Computed properties of Pb2Si3C4Ge (R3m)

Pb2Si3C4Ge was built from Sn2Si3C4Ge (R3m; itself made from SiC by substitution) by replacing Sn by Pb.

How was it computed?
We optimised the atoms and lattice with plane-wave rev-vdW-DF2 in VASP, keeping the symmetry.

Computing times, on virtual CPUs of a shared server
Method | k-points | One run
rev-vdW-DF2 (VASP) | 10×10×10 | 2.7 min on 8 CPUs
r2SCAN (VASP) | 10×10×10 | 13 min on 6 CPUs
One run is the wall time to compute the 10-atom cell from scratch, at fixed geometry with those k-points, plus any analysis of its bands, orbitals and charges, which differs between methods.

A machine-learned potential finds that this structure, once disturbed, distorts and gains at least 15 meV per atom. The density of states is a broadened average over interpolated bands, and can be 20% or more from the value at the Fermi level itself. The formation energy's elemental references include diamond-cubic C.

What does the calculation predict?
Method | Formation energy (eV/atom) | Volume per atom (Å³) | Density of states at E_F (states/eV per atom)
rev-vdW-DF2 | 0.456 | 15.45 | 0.19

It has no band gap in rev-vdW-DF2, and the states at the Fermi level are mainly C p and Pb p.

What is known of its stability?
In rev-vdW-DF2 it is unstable against its elements.

Where are the atoms?
The crystal is trigonal, R3m (No. 160, hexagonal axes), with a = 3.215 Å, c = 51.781 Å. Its sites are C 3a (0, 0, 0.8807), 3a (0, 0, 0.5944), 3a (0, 0, 0.1468), 3a (0, 0, 0.9755); Si 3a (0, 0, 0.9168), 3a (0, 0, 0.6320), 3a (0, 0, 0.4690); Ge 3a (0, 0, 0.4208); Pb 3a (0, 0, 0.1920), 3a (0, 0, 0.0220).